Computed properties of CaCdLaAg (P4mm)

CaCdLaAg was built from CaMgLaAg (P4mm) by replacing Mg by Cd.

Method
Structure relaxed by r2SCAN in our DFT code. Relaxed separately: the hybrid HSE06 (our DFT code).

Computing times, on virtual CPUs of a shared AMD EPYC server
Method | k-points | One run
r2SCAN (our DFT code) | 9×9×5 | 37 s on 1 CPU
r2SCAN (VASP) | 9×9×5 | not given
r2SCAN+SOC (our DFT code) | 9×9×5 | 82 s on 2 CPUs
HSE06 (our DFT code) | 7×7×4 | 63 s on 2 CPUs
One run is the wall time to compute the 4-atom cell from scratch, at fixed geometry with those k-points, plus any analysis of its bands, orbitals and charges, which differs between methods.

The plasma energy is the unscreened one, from the bands' slopes on the Fermi surface, which was sampled on a fine grid of its own, and not on the k-mesh. It is not the plasmon's energy, which is shifted by transitions between bands. Among metals that have been measured, Drude fits to optical data mostly come within 10% of such values for simple and noble metals. They are up to about 40% lower for transition metals and their compounds, and lower still for strongly correlated ones. The mean over directions is a root mean square, and can be far from the value in any one direction: here the values in the basal plane and along c differ by a factor of up to 1.6. The product ρλ of resistivity and mean free path follows from the Fermi surface alone, which was sampled on a fine grid of its own, and not on the k-mesh. It assumes one mean free path λ for all electrons, and gives neither ρ nor λ by itself. The smaller it is, the less resistivity a thin film's or wire's surfaces add. As a guide to real films it is rough: among metals that have been measured, fits to resistivity against thickness match it for some, and are larger for most, at times tenfold. The mean over directions is a harmonic one, and can be far from the value in any one direction: here the values in the basal plane and along c differ by a factor of up to 2.4. HSE06 tends to make a metal's bands too wide and its moments too large, so a GGA is often nearer to measurement.

Structure
The crystal is tetragonal (P4mm). Its primitive cell in fractional coordinates:
a, b, c = 3.767, 3.767, 7.815 Å; α, β, γ = 90°, 90°, 90°
Cd 0.5 0.5 0.7399
Ca 0 0 0.9936
Ag 0.5 0.5 0.2266
La 0 0 0.4729

Properties
Method | Formation energy (eV/atom) | Volume per atom (Å³) | Drude plasma energy (mean over directions), in eV | Resistivity times mean free path, ρλ (mean over directions), in 10⁻¹⁶ Ω m²
r2SCAN | −0.324 | 27.73 | 3.73 | 16.7
HSE06 | −0.316 | 28.65 | n/a | n/a

It has no band gap in r2SCAN. It has none in HSE06 either.

Stability
At 0 K, PBEsol in our DFT code finds an imaginary vibration in a supercell of 128 atoms, which may only come from too few k-points, though HSE06 finds no imaginary vibration at the zone centre.